Computed properties of Pb3Mg5S8 (P3m1)

Pb3Mg5S8 was modelled from Pb3Cd5S8 (P3m1; itself made from CdS by substitution) by replacing Cd by Mg.

Method
VASP relaxed the cell in r2SCAN, with PBE PAW potentials (Mg, S, Pb_d), a 500 eV cutoff, Gaussian smearing of 0.1 eV. That geometry also served for the hybrid HSE06 (VASP). A copy was also relaxed with PBEsol (VASP).

Computing times, on virtual CPUs of a shared Intel Xeon server
Method | k-points | One run
r2SCAN (VASP) | 10×10×1 | not given
r2SCAN (GPAW) | 10×10×1 | 24 min on 8 CPUs
PBEsol (VASP) | 10×10×1 | not given
HSE06 (VASP) | 6×6×1 | not given
One run is the wall time to compute the 16-atom cell from scratch, at fixed geometry with those k-points, plus any analysis of its bands, orbitals and charges, which differs between methods.

A machine-learned potential finds that this structure, once disturbed, distorts and gains at least 44 meV per atom. Spin-orbit coupling is left out of the properties listed below, though the crystal holds Pb. The formation energy's elemental references include the S8 molecule.

Properties
Property | r2SCAN | HSE06 | PBEsol
Band gap (eV) | 1.32 | 1.76 | 1.23
Formation energy (eV/atom) | −1.181 | n/a | −0.981
Volume per atom (Å³) | 26.60 | n/a | 26.27
Harmonic-mean electron mass (m_e) | 1.014 | n/a | n/a

In r2SCAN the gap is indirect; the valence edge is mainly S p; the conduction edge is mainly Pb p and S p.

Stability
At 0 K, the machine-learned potential PET-OMat-S finds a vibration that is very soft or unstable.

Structure
The crystal is trigonal (P3m1). Its primitive cell in fractional coordinates:
a, b, c = 4.093, 4.093, 29.33 Å; α, β, γ = 90°, 90°, 120°
S 0 0 0.2167
S 0.6667 0.3333 0.1107
S 0 0 0.4296
S 0.6667 0.3333 0.3229
S 0 0 0.7381
S 0.6667 0.3333 0.5825
S 0 0 0.0024
S 0.6667 0.3333 0.847
Mg 0 0 0.1315
Mg 0.6667 0.3333 0.026
Mg 0 0 0.3435
Mg 0.6667 0.3333 0.2378
Mg 0.6667 0.3333 0.7613
Pb 0 0 0.6315
Pb 0.6667 0.3333 0.4775
Pb 0 0 0.8952